Relaxed structures: Al

Biaxial strain was applied to pure Al in the (0001) plane. Positive strain is tensile. The atoms and the rest of the lattice relaxed, so that the only stress is the imposed one.

Al (P63/mmc), -0.8% biaxial strain in the (0001) plane, relaxed in PBE (VASP):
{"group": "P6_3/mmc", "cell": {"a": 2.834, "c": 4.711}, "sites": [["Al", "2c", "1/3", "2/3", 0.25]]}

Al (P63/mmc), -1.6% biaxial strain in the (0001) plane, relaxed in PBE (VASP):
{"group": "P6_3/mmc", "cell": {"a": 2.811, "c": 4.75}, "sites": [["Al", "2c", "1/3", "2/3", 0.25]]}

Al (P63/mmc), -2.4% biaxial strain in the (0001) plane, relaxed in PBE (VASP):
{"group": "P6_3/mmc", "cell": {"a": 2.788, "c": 4.823}, "sites": [["Al", "2c", "1/3", "2/3", 0.25]]}

Al (P63/mmc), -2.4% biaxial strain in the (0001) plane, other dimensions held, relaxed in PBE (VASP):
{"group": "P6_3/mmc", "cell": {"a": 2.788, "c": 4.703}, "sites": [["Al", "2c", "1/3", "2/3", 0.25]]}
